Relaxed structures: LaScTa2O8

In LaScTa2O8, a fraction x of the Ta atoms was replaced by Nb. Every composition used one cell of 12 atoms with 2 of these sites, and the atoms and the lattice relaxed.

LaScTa2O8 (I-4), unstable to distortion according to a learned potential, relaxed in r2SCAN (VASP):
{"group": "I-4", "cell": {"a": 5.223, "c": 11.004}, "sites": [["La", "2c", 0, 0.5, 0.25], ["O", "8g", 0.1636, 0.7512, 0.8455], ["O", "8g", 0.1935, 0.2454, 0.4149], ["Sc", "2a", 0, 0, 0], ["Ta", "2b", 0, 0, 0.5], ["Ta", "2d", 0, 0.5, 0.75]]}

LaScTa2O8 (I-4), unstable to distortion according to a learned potential, relaxed in rSCAN (GPAW):
{"group": "I-4", "cell": {"a": 5.213, "c": 10.98}, "sites": [["La", "2c", 0, 0.5, 0.25], ["O", "8g", 0.1631, 0.7509, 0.8457], ["O", "8g", 0.194, 0.2448, 0.415], ["Sc", "2a", 0, 0, 0], ["Ta", "2b", 0, 0, 0.5], ["Ta", "2d", 0, 0.5, 0.75]]}

LaScTaNbO8 (I-4), unstable to distortion according to a learned potential, relaxed in r2SCAN (VASP):
{"group": "I-4", "cell": {"a": 5.223, "c": 11.004}, "sites": [["La", "2c", 0, 0.5, 0.25], ["Nb", "2b", 0, 0, 0.5], ["O", "8g", 0.1619, 0.7528, 0.845], ["O", "8g", 0.1924, 0.2454, 0.4158], ["Sc", "2a", 0, 0, 0], ["Ta", "2d", 0, 0.5, 0.75]]}

LaScTaNbO8 (I-4), unstable to distortion according to a learned potential, relaxed in PBEsol (VASP):
{"group": "I-4", "cell": {"a": 5.196, "c": 10.874}, "sites": [["La", "2c", 0, 0.5, 0.25], ["Nb", "2b", 0, 0, 0.5], ["O", "8g", 0.1647, 0.7531, 0.8467], ["O", "8g", 0.1958, 0.2435, 0.414], ["Sc", "2a", 0, 0, 0], ["Ta", "2d", 0, 0.5, 0.75]]}

LaScTaNbO8 (I-4), unstable to distortion according to a learned potential, relaxed in rSCAN (GPAW):
{"group": "I-4", "cell": {"a": 5.212, "c": 10.972}, "sites": [["La", "2c", 0, 0.5, 0.25], ["Nb", "2b", 0, 0, 0.5], ["O", "8g", 0.1594, 0.754, 0.8452], ["O", "8g", 0.1913, 0.2435, 0.4159], ["Sc", "2a", 0, 0, 0], ["Ta", "2d", 0, 0.5, 0.75]]}

LaScTaNbO8 (I-4), unstable to distortion according to a learned potential, relaxed in PBE (CP2K):
{"group": "I-4", "cell": {"a": 5.248, "c": 11.16}, "sites": [["La", "2c", 0, 0.5, 0.25], ["Nb", "2b", 0, 0, 0.5], ["O", "8g", 0.1583, 0.7525, 0.8427], ["O", "8g", 0.1896, 0.25, 0.4179], ["Sc", "2a", 0, 0, 0], ["Ta", "2d", 0, 0.5, 0.75]]}

LaScNb2O8 (I-4), relaxed in rSCAN (GPAW):
{"group": "I-4", "cell": {"a": 5.198, "c": 11.031}, "sites": [["La", "2c", 0, 0.5, 0.25], ["Nb", "2b", 0, 0, 0.5], ["Nb", "2d", 0, 0.5, 0.75], ["O", "8g", 0.1586, 0.7518, 0.8438], ["O", "8g", 0.1897, 0.2477, 0.4176], ["Sc", "2a", 0, 0, 0]]}
